Relaxed structures: Y5AgCu2

One point defect at a time was put into Y5AgCu2: Cu vacancy; Y vacancy (14-fold site); Y vacancy (12-fold site). The perfect cell has 32 atoms. Its lattice was held, and the atoms relaxed.

A neutral Cu vacancy in Y5AgCu2 (I4/mcm), 32-atom cell, relaxed in r2SCAN:
{"group": "Amm2", "cell": {"a": 12.961, "b": 11.087, "c": 11.087}, "sites": [["Ag", "8f", 0.252, 0.247, 0.2495], ["Cu", "2a", 0, 0, 0.3737], ["Cu", "2a", 0, 0, 0.6249], ["Cu", "2b", 0.5, 0, 0.1313], ["Cu", "4d", 0, 0.1253, 0.0008], ["Cu", "4e", 0.5, 0.1259, 0.5065], ["Y", "4c", 0.1377, 0, 0.8371], ["Y", "4c", 0.1449, 0, 0.1565], ["Y", "4c", 0.3556, 0, 0.3505], ["Y", "4c", 0.3586, 0, 0.6685], ["Y", "4d", 0, 0.2433, 0.2504], ["Y", "4e", 0.5, 0.2327, 0.2398], ["Y", "8f", 0.1411, 0.1605, 0.5041], ["Y", "8f", 0.36, 0.1587, 0.99]]}

A neutral Cu vacancy in Y5AgCu2 (I4/mcm), 32-atom cell, relaxed in PBEsol:
{"group": "Amm2", "cell": {"a": 12.702, "b": 10.948, "c": 10.948}, "sites": [["Ag", "8f", 0.2519, 0.2458, 0.2492], ["Cu", "2a", 0, 0, 0.3751], ["Cu", "2a", 0, 0, 0.6241], ["Cu", "2b", 0.5, 0, 0.1301], ["Cu", "4d", 0, 0.1245, 0.0011], ["Cu", "4e", 0.5, 0.125, 0.5072], ["Y", "4c", 0.1387, 0, 0.8368], ["Y", "4c", 0.1472, 0, 0.1552], ["Y", "4c", 0.3548, 0, 0.3525], ["Y", "4c", 0.3584, 0, 0.6698], ["Y", "4d", 0, 0.2417, 0.252], ["Y", "4e", 0.5, 0.2324, 0.2386], ["Y", "8f", 0.1429, 0.1605, 0.506], ["Y", "8f", 0.3602, 0.1576, 0.987]]}

A neutral Y vacancy (14-fold site) in Y5AgCu2 (I4/mcm), 32-atom cell, relaxed in r2SCAN:
{"group": "P4/m", "cell": {"a": 7.84, "c": 12.961}, "sites": [["Ag", "2g", 0, 0, 0.2618], ["Ag", "2h", 0.5, 0.5, 0.2463], ["Cu", "4j", 0.137, 0.6066, 0], ["Cu", "4k", 0.1245, 0.373, 0.5], ["Y", "1b", 0, 0, 0.5], ["Y", "1c", 0.5, 0.5, 0], ["Y", "1d", 0.5, 0.5, 0.5], ["Y", "8l", 0.1421, 0.314, 0.1352], ["Y", "8l", 0.1694, 0.6511, 0.357]]}

A neutral Y vacancy (14-fold site) in Y5AgCu2 (I4/mcm), 32-atom cell, relaxed in PBEsol:
{"group": "P4/m", "cell": {"a": 7.741, "c": 12.702}, "sites": [["Ag", "2g", 0, 0, 0.2614], ["Ag", "2h", 0.5, 0.5, 0.2451], ["Cu", "4j", 0.1367, 0.6063, 0], ["Cu", "4k", 0.123, 0.3729, 0.5], ["Y", "1b", 0, 0, 0.5], ["Y", "1c", 0.5, 0.5, 0], ["Y", "1d", 0.5, 0.5, 0.5], ["Y", "8l", 0.1415, 0.3138, 0.1364], ["Y", "8l", 0.169, 0.65, 0.3557]]}

A neutral Y vacancy (12-fold site) in Y5AgCu2 (I4/mcm), 32-atom cell, relaxed in r2SCAN:
31
Lattice="0 7.8399 0 7.8399 0 0 0 0 -12.9612" pbc="T T T"
Cu 3.03 6.95 -12.951
Cu 4.956 1.036 -12.847
Y 3.62 4.142 -12.69
Y 0.222 7.54 -12.69
Y 6.653 2.733 -11.206
Y 2.739 1.322 -11.1
Y 5.242 6.659 -11.1
Ag 7.815 0.093 -9.646
Ag 4.013 3.895 -9.646
Y 2.523 6.443 -8.618
Y 5.18 1.26 -8.372
Y 1.268 2.645 -8.264
Y 6.565 5.188 -8.264
Cu 2.919 0.913 -6.616
Cu 4.833 6.839 -6.616
Cu 6.845 2.925 -6.514
Y 3.852 3.958 -6.481
Y 0.038 7.772 -6.481
Cu 0.966 4.886 -6.443
Y 5.177 1.257 -4.769
Y 1.22 2.593 -4.665
Y 6.513 5.14 -4.665
Y 2.7 6.62 -4.721
Ag 3.899 3.945 -3.215
Ag 0.025 7.819 -3.215
Y 1.258 5.178 -2.008
Y 6.486 2.566 -1.774
Y 2.683 1.334 -1.738
Y 5.254 6.603 -1.738
Cu 0.944 2.985 -0.083
Cu 6.905 4.864 -0.083

A neutral Y vacancy (12-fold site) in Y5AgCu2 (I4/mcm), 32-atom cell, relaxed in PBEsol:
31
Lattice="0 7.7411 0 7.7411 0 0 0 0 -12.7024" pbc="T T T"
Cu 4.886 1.015 -12.608
Y 3.609 4.073 -12.465
Y 0.203 7.479 -12.465
Y 2.698 1.294 -10.878
Y 6.554 2.683 -10.944
Y 5.165 6.568 -10.878
Ag 7.715 0.096 -9.464
Ag 3.967 3.845 -9.464
Y 2.493 6.364 -8.453
Y 5.094 1.223 -8.208
Y 1.262 2.625 -8.129
Y 6.496 5.133 -8.129
Cu 2.875 0.892 -6.47
Cu 4.763 6.745 -6.47
Cu 6.764 2.893 -6.404
Y 3.819 3.908 -6.345
Cu 0.955 4.825 -6.317
Y 0.038 7.689 -6.345
Y 5.103 1.233 -4.65
Y 1.196 2.569 -4.564
Y 6.44 5.066 -4.564
Y 2.66 6.53 -4.582
Ag 3.853 3.899 -3.142
Ag 0.029 7.724 -3.142
Y 1.227 5.097 -1.958
Y 2.657 1.328 -1.731
Y 6.415 2.545 -1.737
Y 5.199 6.527 -1.731
Cu 0.938 2.949 -0.04
Cu 6.819 4.809 -0.04
Cu 2.988 6.858 -0.022
